Relaxed structures: TiVO4

One point defect at a time was put into TiVO4: V-on-Ti antisite; V vacancy. The perfect cell has 36 atoms. Its lattice was held, and the atoms relaxed.

TiVO4 (P1), spin-polarized, relaxed in PBEsol:
36
Lattice="-2.1603 4.5577 4.9427 -5.4106 -4.5577 0.1438 3.2503 -4.5577 4.7989" pbc="T T T"
O -0.74 -0.215 0.501
V -1.949 -3.384 1.223
Ti 0.731 -1.119 1.155
O -0.317 -2.536 1.965
O -5.727 -2.536 2.109
O -2.968 -2.08 2.106
O -1.82 -4.343 2.972
O -1.82 0.215 2.972
O -4.489 -4.803 3.079
O -4.489 -0.246 3.079
Ti -0.35 -3.439 3.626
Ti -0.35 1.118 3.626
V -3.029 -5.731 3.695
V -3.029 -1.174 3.695
O -1.397 -6.579 4.437
O 1.363 -2.477 4.434
O -1.397 -2.022 4.437
O -1.397 2.536 4.437
O -4.047 -2.477 4.578
O -4.047 2.081 4.578
O -2.9 -4.772 5.443
O -0.158 -4.312 5.406
O -2.9 -0.215 5.443
O -0.158 0.246 5.406
O -5.568 0.246 5.55
V 1.301 -3.384 6.022
Ti -1.43 -5.676 6.098
Ti -1.43 -1.119 6.098
V -4.109 -3.384 6.166
O -2.477 -2.536 6.908
O 0.283 -2.08 6.905
O -5.128 -2.08 7.049
O -3.981 -4.343 7.915
O -1.238 -0.246 7.877
V 0.221 -1.174 8.494
Ti -2.51 -3.439 8.569

A neutral V-on-Ti antisite in TiVO4 (P1), 36-atom cell, spin-polarized, relaxed in PBEsol:
36
Lattice="-2.1603 4.5577 4.9427 -5.4106 -4.5577 0.1438 3.2503 -4.5577 4.7989" pbc="T T T"
O -0.725 -0.222 0.509
V -1.965 -3.38 1.243
O -0.315 -2.541 1.976
O -5.7 -2.525 2.126
O -2.961 -2.06 2.101
O -1.826 -4.336 2.97
O -1.8 0.211 3.002
O -4.506 -4.781 3.127
O -4.492 -0.237 3.081
V -0.297 1.115 3.6
V -3.049 -5.722 3.694
Ti -0.333 -3.445 3.654
V -3 -1.12 3.679
O -1.403 -6.577 4.444
O 1.35 -2.485 4.425
O -1.41 -2.03 4.445
O -1.378 2.51 4.428
O -4.084 -2.485 4.539
O -4.044 2.074 4.584
O -2.909 -4.759 5.442
O -0.139 -4.302 5.415
O -2.911 -0.226 5.446
O -0.183 0.25 5.386
O -5.576 0.251 5.558
Ti -1.398 -5.627 6.072
V -4.145 -3.386 6.109
V 1.385 -3.38 6.063
Ti -1.454 -1.134 6.109
Ti -1.411 3.392 6.075
O -2.503 -2.546 6.906
O 0.286 -2.085 6.914
O -5.143 -2.068 7.034
O -4 -4.345 7.898
O -1.238 -0.26 7.881
V 0.218 -1.209 8.498
Ti -2.551 -3.454 8.56

A neutral V vacancy in TiVO4 (P1), 36-atom cell, spin-polarized, relaxed in PBEsol:
35
Lattice="-2.1603 4.5577 4.9427 -5.4106 -4.5577 0.1438 3.2503 -4.5577 4.7989" pbc="T T T"
O -0.778 -0.212 0.462
Ti 0.66 -1.092 1.276
O -2.988 -2.151 1.931
O -0.353 -2.493 1.993
O -5.744 -2.545 2.085
O -1.789 0.294 2.9
O -1.885 -4.293 2.98
O -4.496 -4.806 3.093
Ti -0.46 -3.418 3.646
V -3.002 -5.936 3.706
Ti -5.684 -3.295 3.851
O -1.471 -6.506 4.393
O 1.366 -2.469 4.405
O -1.449 2.55 4.431
O -1.28 -2.049 4.534
O -4.074 2.012 4.542
O -4.127 -2.528 4.617
O -2.926 -4.73 5.421
O -0.116 -4.291 5.409
O -5.579 0.214 5.513
O -0.15 0.293 5.451
O -2.893 -0.106 5.635
V -3.889 -3.466 6.01
Ti -1.392 -1.093 5.997
V -4.102 1.071 6.088
V 1.29 -3.526 6.212
Ti -1.168 -5.829 6.274
O -2.586 -2.504 6.88
O 0.257 -2.063 6.906
O -5.213 -2.028 7.064
O -1.387 -4.746 7.748
O -4.035 -4.327 7.903
O -1.226 -0.265 7.957
V 0.269 -1.034 8.41
Ti -2.339 -3.5 8.522
